Magnetic moments of FeCu3Al2 (Pnma)

The starting structure is that of MnPd3Ge2 (Pnma), with Mn replaced by Fe, Pd replaced by Cu, and Ge replaced by Al.

Method
VASP relaxed the atoms and the lattice in PBE, with PBE PAW potentials (Al, Fe_pv, Cu), a 520 eV cutoff, Gaussian smearing of 0.1 eV and 4×10×2 k-points along the computed cell's own vectors. The spins are collinear and spin–orbit coupling is left out, so no moment has an orbital part. An atom's moment is the part within a sphere round it, so the atoms' moments needn't add up to the cell's. In a test, such moments on V to Ni lay typically 0.2 to 0.4 μB from measured ordered moments. In a test, a search of spin orders like the one below ended with antiparallel spins for three in four known antiferromagnets, and with parallel ones for seven in eight ferromagnets.

Computing times, on virtual CPUs of a shared server
Method | k-points | Work | Runs | Total CPU time
PBE (VASP) | 4×10×2 | 1 cell of 24 atoms, relaxed | 6 | 7.8 h
A total includes any relaxation, mostly from another method's geometry, and further runs for band edges, spin states, other properties or references, whose cells and meshes can differ.

The PBE formation energy is against the pure elements, each relaxed by the same method, and has no fitted corrections. In a test on known compounds, such values lay typically 0.05 eV per atom from measured enthalpies, and over 0.18 in one case of ten. It doesn't show whether the crystal is stable against other compounds.

Structure
The crystal is orthorhombic (Pnma). Its 24-atom cell in POSCAR format:
FeCu3Al2
1.0
7.0478 0 0
0 2.6614 0
0 0 16.3381
Al Fe Cu
8 4 12
Direct
0.7487 0.75 0.0637
0.2487 0.75 0.4363
0.2513 0.25 0.9363
0.7513 0.25 0.5637
0.7579 0.25 0.3066
0.2579 0.25 0.1934
0.2421 0.75 0.6934
0.7421 0.75 0.8066
0.5727 0.75 0.1979
0.0727 0.75 0.3021
0.4273 0.25 0.8021
0.9273 0.25 0.6979
0.9416 0.25 0.4347
0.4416 0.25 0.0653
0.0584 0.75 0.5653
0.5584 0.75 0.9347
0.9121 0.25 0.1726
0.4121 0.25 0.3274
0.0879 0.75 0.8274
0.5879 0.75 0.6726
0.6131 0.75 0.4396
0.1131 0.75 0.0604
0.3869 0.25 0.5604
0.8869 0.25 0.9396

Spin moments in μB, in the same order of atoms:
PBE: −0.01 0.01 0.01 −0.01 0.00 0.00 0.00 0.00 1.96 −1.96 −1.96 1.96 0.01 −0.01 −0.01 0.01 0.00 0.00 0.00 0.00 0.00 0.00 0.00 0.00

Results
Net spin moment of the 24-atom cell: PBE gives 0.00 μB
Formation energy: PBE gives −0.142 eV/atom
Volume: PBE gives 12.77 Å³ per atom

In PBE the state given has antiparallel spins that cancel, and no gap or one of under 0.1 eV. Its spins started with sizes of 3 μB on Fe. The crystal was first relaxed from a start with parallel spins, and two other patterns of signs were then tried at that geometry. The lower lay 21 meV per atom of Fe below the first state, so it was relaxed in its turn and is the one given. The first had parallel spins, with a net moment of 6.73 μB for this cell. An order that wasn't tried may lie lower. The relaxation kept the symmetry of the atoms and their starting spins. Any distortions of under 0.02 Å were then averaged out.